Relaxed structures: TaNb3As2P2

In TaNb3As2P2, every P atom was replaced by N, Sb or Bi. Each began in the structure of TaNb3As2P2, and the atoms and the lattice relaxed within its symmetry.

TaNb3As2N2 (Cm), relaxed in r2SCAN (VASP):
{"group": "Cm", "cell": {"a": 11.406, "b": 3.123, "c": 6.563, "beta": 105.53}, "sites": [["As", "2a", 0.0836, 0, 0.5362], ["As", "2a", 0.3327, 0.5, 0.662], ["N", "2a", 0.0824, 0, 0.0475], ["N", "2a", 0.3284, 0.5, 0.158], ["Nb", "2a", 0.2486, 0, 0.9074], ["Nb", "2a", 0.2497, 0, 0.3335], ["Nb", "2a", 0.4908, 0, 0.2224], ["Ta", "2a", 0.0144, 0.5, 0.7982]]}

TaNb3As2N2 (Cm), relaxed in PBEsol (VASP):
{"group": "Cm", "cell": {"a": 11.293, "b": 3.098, "c": 6.546, "beta": 105.65}, "sites": [["As", "2a", 0.0838, 0, 0.5367], ["As", "2a", 0.3309, 0.5, 0.6605], ["N", "2a", 0.0824, 0, 0.0487], ["N", "2a", 0.3295, 0.5, 0.1585], ["Nb", "2a", 0.2485, 0, 0.9089], ["Nb", "2a", 0.2497, 0, 0.3319], ["Nb", "2a", 0.4914, 0, 0.2211], ["Ta", "2a", 0.0143, 0.5, 0.7989]]}

TaNb3As2Sb2 (Cm), relaxed in r2SCAN (VASP):
{"group": "Cm", "cell": {"a": 12.486, "b": 3.57, "c": 7.232, "beta": 106.35}, "sites": [["As", "2a", 0.0823, 0, 0.5459], ["As", "2a", 0.3333, 0.5, 0.6633], ["Nb", "2a", 0.0066, 0.5, 0.2736], ["Nb", "2a", 0.2483, 0, 0.3931], ["Nb", "2a", 0.2521, 0, 0.8546], ["Sb", "2a", 0.0816, 0, 0.0382], ["Sb", "2a", 0.3301, 0.5, 0.1648], ["Ta", "2a", 0.4962, 0, 0.7318]]}

TaNb3As2Sb2 (Cm), relaxed in PBEsol (VASP):
{"group": "Cm", "cell": {"a": 12.315, "b": 3.553, "c": 7.198, "beta": 106.58}, "sites": [["As", "2a", 0.082, 0, 0.5449], ["As", "2a", 0.3331, 0.5, 0.6634], ["Nb", "2a", 0.0067, 0.5, 0.2734], ["Nb", "2a", 0.249, 0, 0.3937], ["Nb", "2a", 0.2524, 0, 0.8549], ["Sb", "2a", 0.0812, 0, 0.0386], ["Sb", "2a", 0.3291, 0.5, 0.1645], ["Ta", "2a", 0.4971, 0, 0.7319]]}

TaNb3As2Bi2 (Cm), relaxed in r2SCAN (VASP):
{"group": "Cm", "cell": {"a": 12.589, "b": 3.616, "c": 7.373, "beta": 106.05}, "sites": [["As", "2a", 0.0823, 0, 0.5492], ["As", "2a", 0.3333, 0.5, 0.6604], ["Bi", "2a", 0.081, 0, 0.0369], ["Bi", "2a", 0.3294, 0.5, 0.1636], ["Nb", "2a", 0.0103, 0.5, 0.2871], ["Nb", "2a", 0.2472, 0, 0.4011], ["Nb", "2a", 0.2531, 0, 0.8435], ["Ta", "2a", 0.494, 0, 0.7234]]}

TaNb3As2Bi2 (Cm), relaxed in PBEsol (VASP):
{"group": "Cm", "cell": {"a": 12.402, "b": 3.599, "c": 7.343, "beta": 106.38}, "sites": [["As", "2a", 0.0821, 0, 0.5477], ["As", "2a", 0.3331, 0.5, 0.6608], ["Bi", "2a", 0.0802, 0, 0.0372], ["Bi", "2a", 0.3281, 0.5, 0.1633], ["Nb", "2a", 0.0104, 0.5, 0.2864], ["Nb", "2a", 0.2481, 0, 0.4014], ["Nb", "2a", 0.2533, 0, 0.8448], ["Ta", "2a", 0.4952, 0, 0.7236]]}
